Relaxed structures: W17O47

In W17O47, every W atom was replaced by Ti, Nb or Mo. Each began in the structure of W17O47, and the atoms and the lattice relaxed within its symmetry.

W17O47 (P2/m), relaxed in PBEsol:
{"group": "P2/m", "cell": {"a": 12.326, "b": 3.789, "c": 18.869, "beta": 102.6}, "sites": [["O", "1h", 0.5, 0.5, 0.5], ["O", "2m", 0.0422, 0, 0.1648], ["O", "2m", 0.0877, 0, 0.7364], ["O", "2m", 0.1077, 0, 0.4547], ["O", "2m", 0.1283, 0, 0.6182], ["O", "2m", 0.1395, 0, 0.305], ["O", "2m", 0.1612, 0, 0.9499], ["O", "2m", 0.2227, 0, 0.1166], ["O", "2m", 0.256, 0, 0.8229], ["O", "2m", 0.3294, 0, 0.6389], ["O", "2m", 0.3421, 0, 0.5011], ["O", "2m", 0.3555, 0, 0.2548], ["O", "2m", 0.3774, 0, 0.9611], ["O", "2m", 0.4066, 0, 0.7662], ["O", "2m", 0.4285, 0, 0.0993], ["O", "2m", 0.4687, 0, 0.3972], ["O", "2n", 0.0237, 0.5, 0.3579], ["O", "2n", 0.112, 0.5, 0.8478], ["O", "2n", 0.1973, 0.5, 0.2149], ["O", "2n", 0.2148, 0.5, 0.5429], ["O", "2n", 0.2413, 0.5, 0.7157], ["O", "2n", 0.2818, 0.5, 0.0324], ["O", "2n", 0.4168, 0.5, 0.8702], ["O", "2n", 0.4947, 0.5, 0.695], ["W", "1g", 0.5, 0, 0.5], ["W", "2m", 0.0309, 0, 0.3553], ["W", "2m", 0.1085, 0, 0.8504], ["W", "2m", 0.1963, 0, 0.2104], ["W", "2m", 0.2187, 0, 0.5403], ["W", "2m", 0.2409, 0, 0.7152], ["W", "2m", 0.2829, 0, 0.0337], ["W", "2m", 0.4207, 0, 0.876], ["W", "2m", 0.4988, 0, 0.3064]]}

Nb17O47 (P2/m), held on the lattice of W17O47, relaxed in PBEsol:
{"group": "P2/m", "cell": {"a": 12.326, "b": 3.789, "c": 18.868, "beta": 102.6}, "sites": [["Nb", "1g", 0.5, 0, 0.5], ["Nb", "2m", 0.0314, 0, 0.3597], ["Nb", "2m", 0.0965, 0, 0.8524], ["Nb", "2m", 0.2111, 0, 0.2256], ["Nb", "2m", 0.2185, 0, 0.543], ["Nb", "2m", 0.2343, 0, 0.7213], ["Nb", "2m", 0.2638, 0, 0.0353], ["Nb", "2m", 0.4229, 0, 0.8804], ["Nb", "2m", 0.4937, 0, 0.6935], ["O", "1h", 0.5, 0.5, 0.5], ["O", "2m", 0.0574, 0, 0.1709], ["O", "2m", 0.0782, 0, 0.7415], ["O", "2m", 0.0964, 0, 0.459], ["O", "2m", 0.1219, 0, 0.6211], ["O", "2m", 0.1322, 0, 0.9575], ["O", "2m", 0.1585, 0, 0.3155], ["O", "2m", 0.2155, 0, 0.1207], ["O", "2m", 0.2509, 0, 0.8313], ["O", "2m", 0.3255, 0, 0.6404], ["O", "2m", 0.3399, 0, 0.4999], ["O", "2m", 0.372, 0, 0.2384], ["O", "2m", 0.373, 0, 0.9656], ["O", "2m", 0.4018, 0, 0.7707], ["O", "2m", 0.4209, 0, 0.0932], ["O", "2m", 0.4592, 0, 0.3943], ["O", "2n", 0.028, 0.5, 0.3474], ["O", "2n", 0.1187, 0.5, 0.8592], ["O", "2n", 0.2017, 0.5, 0.5487], ["O", "2n", 0.2261, 0.5, 0.2429], ["O", "2n", 0.2361, 0.5, 0.7177], ["O", "2n", 0.2674, 0.5, 0.0218], ["O", "2n", 0.4105, 0.5, 0.8677], ["O", "2n", 0.4735, 0.5, 0.6907]]}
